Relaxed structures: SnSiGe2

In SnSiGe2, one Sn atom in 8 was replaced by Ga or In. All runs used one cell of 32 atoms, in which the atoms and the lattice relaxed.

Ga substituting for Sn in SnSiGe2 (Pmn21), 1 in 8, relaxed in PBEsol:
32
Lattice="-8.1052 -0.0008 5.8255 8.1052 -0.0008 5.8255 0 8.2058 5.8244" pbc="T T T"
Ge -1.884 1.173 4.293
Ge 1.884 1.173 4.293
Sn -4.01 1.108 5.817
Sn 4.01 1.108 5.817
Ga 0 1.127 5.862
Si 0 5.003 5.851
Ge 0 7.022 7.129
Ge 0 3.108 7.342
Ge -4.052 3.21 7.418
Ge 4.052 3.21 7.418
Si -2.003 3.161 8.731
Si 2.003 3.161 8.731
Si -6.083 3.139 8.765
Si 6.083 3.139 8.765
Sn -2.022 7.127 8.778
Sn 2.022 7.127 8.778
Ge -2.038 1.158 10.032
Ge 2.038 1.158 10.032
Ge -6.086 4.978 10.32
Ge -2.02 4.978 10.318
Ge 2.02 4.978 10.318
Ge 6.086 4.978 10.32
Sn 0 1.109 11.671
Si -4.053 5.036 11.665
Si 4.053 5.036 11.665
Si 0 5.075 11.675
Ge 0 7.167 12.845
Ge -4.052 7.048 12.958
Ge 4.052 7.048 12.958
Ge 0 3.243 13.241
Sn -1.983 7.09 14.552
Sn 1.983 7.09 14.552

Ga substituting for Sn in SnSiGe2 (Pmn21), 1 in 8, relaxed in r2SCAN:
32
Lattice="-8.1243 -0.0007 5.8322 8.1243 -0.0007 5.8322 0 8.2221 5.8311" pbc="T T T"
Ge -1.897 1.176 4.299
Ge 1.897 1.176 4.299
Sn -4.022 1.105 5.826
Sn 4.022 1.105 5.826
Ga 0 1.122 5.861
Si 0 5.014 5.859
Ge 0 7.035 7.139
Ge 0 3.111 7.347
Ge -4.062 3.214 7.425
Ge 4.062 3.214 7.425
Si -2.008 3.165 8.743
Si 2.008 3.165 8.743
Si -6.099 3.146 8.778
Si 6.099 3.146 8.778
Sn -2.026 7.145 8.785
Sn 2.026 7.145 8.785
Ge -2.044 1.162 10.046
Ge 2.044 1.162 10.046
Ge -6.101 4.993 10.329
Ge -2.024 4.991 10.327
Ge 2.024 4.991 10.327
Ge 6.101 4.993 10.329
Sn 0 1.106 11.681
Si -4.062 5.046 11.679
Si 4.062 5.046 11.679
Si 0 5.086 11.69
Ge 0 7.178 12.865
Ge -4.063 7.059 12.975
Ge 4.063 7.059 12.975
Ge 0 3.245 13.253
Sn -1.991 7.11 14.566
Sn 1.991 7.11 14.566

In substituting for Sn in SnSiGe2 (Pmn21), 1 in 8, relaxed in PBEsol:
32
Lattice="-8.1293 -0.0009 5.8559 8.1293 -0.0009 5.8559 0 8.2473 5.8546" pbc="T T T"
Ge -1.985 1.173 4.23
Ge 1.985 1.173 4.23
Sn -4.041 1.118 5.85
Sn 4.041 1.118 5.85
In 0 1.13 5.914
Si 0 5.051 5.884
Ge 0 7.071 7.161
Ge -4.054 3.243 7.443
Ge 4.054 3.243 7.443
Ge 0 3.231 7.457
Si -6.085 3.171 8.791
Si -2.022 3.195 8.801
Si 2.022 3.195 8.801
Si 6.085 3.171 8.791
Sn -2.04 7.141 8.798
Sn 2.04 7.141 8.798
Ge -2.032 1.165 10.081
Ge 2.032 1.165 10.081
Ge -6.099 4.994 10.381
Ge -2.035 5.011 10.385
Ge 2.035 5.011 10.385
Ge 6.099 4.994 10.381
Sn 0 1.11 11.732
Si -4.069 5.069 11.725
Si 0 5.059 11.739
Si 4.069 5.069 11.725
Ge -4.054 7.083 13.016
Ge 0 7.089 12.988
Ge 4.054 7.083 13.016
Ge 0 3.233 13.309
Sn -2.009 7.112 14.65
Sn 2.009 7.112 14.65

In substituting for Sn in SnSiGe2 (Pmn21), 1 in 8, relaxed in r2SCAN:
32
Lattice="-8.1488 -0.0011 5.8631 8.1488 -0.0011 5.8631 0 8.2653 5.8615" pbc="T T T"
Ge -1.999 1.177 4.234
Ge 1.999 1.177 4.234
Sn -4.053 1.115 5.858
In 0 1.124 5.914
Sn 4.053 1.115 5.858
Si 0 5.064 5.894
Ge 0 7.086 7.172
Ge -4.064 3.247 7.451
Ge 0 3.234 7.463
Ge 4.064 3.247 7.451
Si -6.1 3.177 8.804
Si -2.026 3.201 8.814
Si 2.026 3.201 8.814
Si 6.1 3.177 8.804
Sn -2.044 7.162 8.806
Sn 2.044 7.162 8.806
Ge -2.037 1.17 10.096
Ge 2.037 1.17 10.096
Ge -6.114 5.01 10.392
Ge -2.04 5.025 10.396
Ge 2.04 5.025 10.396
Ge 6.114 5.01 10.392
Sn 0 1.107 11.743
Si -4.078 5.08 11.741
Si 4.078 5.08 11.741
Si 0 5.071 11.756
Ge -4.065 7.095 13.033
Ge 0 7.1 13.01
Ge 4.065 7.095 13.033
Ge 0 3.236 13.322
Sn -2.016 7.134 14.665
Sn 2.016 7.134 14.665
